Crystal record: Co5Ga4Sn (P4/mmm)

This crystal was built from Co5Ga4Ge (P4/mmm) by replacing Ge by Sn.

r2SCAN: meta-GGA DFT, gave the structure
PBEsol: plane-wave DFT, relaxed for itself
MACE-MPA-0: machine-learned potential, relaxed for itself

Computing times, on virtual CPUs of a shared AMD EPYC server
Method | k-points | One run
r2SCAN | 12×12×2 | 2.1 min on 1 CPU
PBEsol | 12×12×2 | 76 s on 1 CPU
r2SCAN (second run) | 12×12×2 | 73 s on 1 CPU
HSE06 | 11×11×2 | 91 s on 12 CPUs
MACE-MPA-0 | n/a | under 1 s on 1 CPU
PBEsol+DMFT (w2dynamics) | 12×12×2 | not given
One run is the wall time to compute the 10-atom cell from scratch, at fixed geometry with those k-points, plus any analysis of its bands, orbitals and charges, which differs between methods. DMFT's k-points and times are for primitive cells, which can have fewer atoms, and one run covers its bands and all the iterations of its loop.

r2SCAN tends to overstate a metal's moments. The density of states is a broadened average over interpolated bands, and can be 20% or more from the value at the Fermi level itself. Bulk Co5Ga4Sn was computed with parallel spins. At its relaxed geometry under PBEsol, one antiparallel start ends within 15 meV per magnetic atom, so the true order is left open. That test may not hold for r2SCAN, which finds much larger moments.

The crystal is tetragonal (P4/mmm). Its primitive cell in extended XYZ format, in Å:
10
Lattice="2.9252 0 0 0 2.9252 0 0 0 14.3857" pbc="T T T"
Co 0 0 0
Co 0 0 2.764
Co 0 0 11.622
Co 0 0 5.556
Co 0 0 8.83
Ga 1.463 1.463 1.382
Ga 1.463 1.463 13.003
Ga 1.463 1.463 4.144
Ga 1.463 1.463 10.241
Sn 1.463 1.463 7.193

At 0 K, PBEsol finds no imaginary vibration at the zone centre.

Property | Method and value
Formation energy (eV/atom) | r2SCAN gives −0.076, PBEsol gives −0.228, MACE-MPA-0 gives −0.187
Spin moment per atom (μB) | r2SCAN gives 0.27, PBEsol gives 0.06
Volume per atom (Å³) | r2SCAN gives 12.31, PBEsol gives 12.14, MACE-MPA-0 gives 12.58
Bulk modulus (GPa) | r2SCAN gives 177, PBEsol gives 179, MACE-MPA-0 gives 162
Density of states at E_F (states/eV per atom) | r2SCAN gives 0.37, PBEsol gives 0.58

It has no band gap in r2SCAN, and the states at the Fermi level are mainly Co d. Dynamical mean-field theory (PBEsol+DMFT in w2dynamics; U = 7.3 eV and J = 0.88 eV on Co d) describes the paramagnet at 600 K. Such results depend on U and J. The paramagnet is a Fermi liquid. It has a mass enhancement of 1.6 and no large unscreened d moment.